Computed properties of CoIrAl (F-43m)

CoIrAl was derived from CoCuAl (I-4m2; itself made from Al2Cu by substitution) by replacing Cu by Ir.

How was it computed?
Structure relaxed by r2SCAN in the program VASP. Relaxed separately: PBEsol (VASP) and the machine-learned potential PET-OMat-S.

Computing times, on virtual CPUs of a shared AMD EPYC server
Method | k-points | One run
r2SCAN (VASP) | 14×14×14 | not given
r2SCAN (GPAW) | 14×14×14 | 2.3 min on 8 CPUs
PBEsol (VASP) | 14×14×14 | not given
RPA@PBEsol (VASP) | n/a | not given
PET-OMat-S | n/a | under 1 s on 1 CPU
PBEsol+DMFT (w2dynamics) | 18×18×18 | not given
One run is the wall time to compute the 3-atom cell from scratch, at fixed geometry with those k-points, plus any analysis of its bands, orbitals and charges, which differs between methods. The RPA's time for a cell covers about twenty starts of its program, on the primitive cell and several k-meshes, which count as one run. DMFT's k-points and times are for primitive cells, which can have fewer atoms, and one run covers its bands and all the iterations of its loop.

r2SCAN tends to overstate a metal's moments. The Fermi velocity is from interpolated bands, which at times puts it 10 to 20% too low. The density of states is a broadened average over interpolated bands, and can be 20% or more from the value at the Fermi level itself. Bulk CoIrAl was computed with parallel spins. At its relaxed geometry under PBEsol, one antiparallel start ends about 60 meV per magnetic atom higher, and no other order was tried.

Where are the atoms?
The crystal is cubic (F-43m). Its primitive cell in JSON:
{"lattice_angstrom": [[-2.0374, 2.0374, 2.8814], [2.0374, -2.0374, 2.8814], [2.0374, 2.0374, -2.8814]], "species": ["Al", "Co", "Ir"], "fractional": [[0.25, 0.75, 0.5], [0.75, 0.25, 0.5], [0.5, 0.5, 0.0]]}

What is known of its stability?
At 0 K, PET-OMat-S finds no imaginary vibration in a supercell of 24 atoms. The RPA's numerical error is about 5 meV per atom in a crystal with a clear gap and 15 in one without (40 in a magnetic metal), or at times three times that, so it doesn't resolve smaller differences. Its formation energies count from magnetic elements whose own energies can be 0.1 to 0.2 eV per atom off. In RPA@PBEsol (VASP), at the r2SCAN geometry and so with some strain energy, this crystal's formation energy from the elements is −0.086 eV/atom.

What does the calculation predict?
Property | r2SCAN | PBEsol | PET-OMat-S
Formation energy (eV/atom) | −0.214 | −0.047 | −0.102
Spin moment per atom (μB) | 0.79 | 0.71 | n/a
Volume per atom (Å³) | 15.95 | 15.45 | 15.98
Bulk modulus (GPa) | n/a | n/a | 151
Density of states at E_F (states/eV per atom) | 0.59 | 0.72 | n/a
Mean Fermi velocity (10⁵ m/s) | 3.1 | 3.4 | n/a

It has no band gap in r2SCAN, and the states at the Fermi level are mainly Co d and Ir d. Dynamical mean-field theory (PBEsol+DMFT in w2dynamics; U = 7.3 eV and J = 0.88 eV on Co d) describes the paramagnet at 600 K. Such results depend on U and J. The paramagnet is a metal whose quasiparticles are damped, so its mass enhancement is rough. It has a mass enhancement of 6.3 and unscreened d moments of up to 1.7 μB.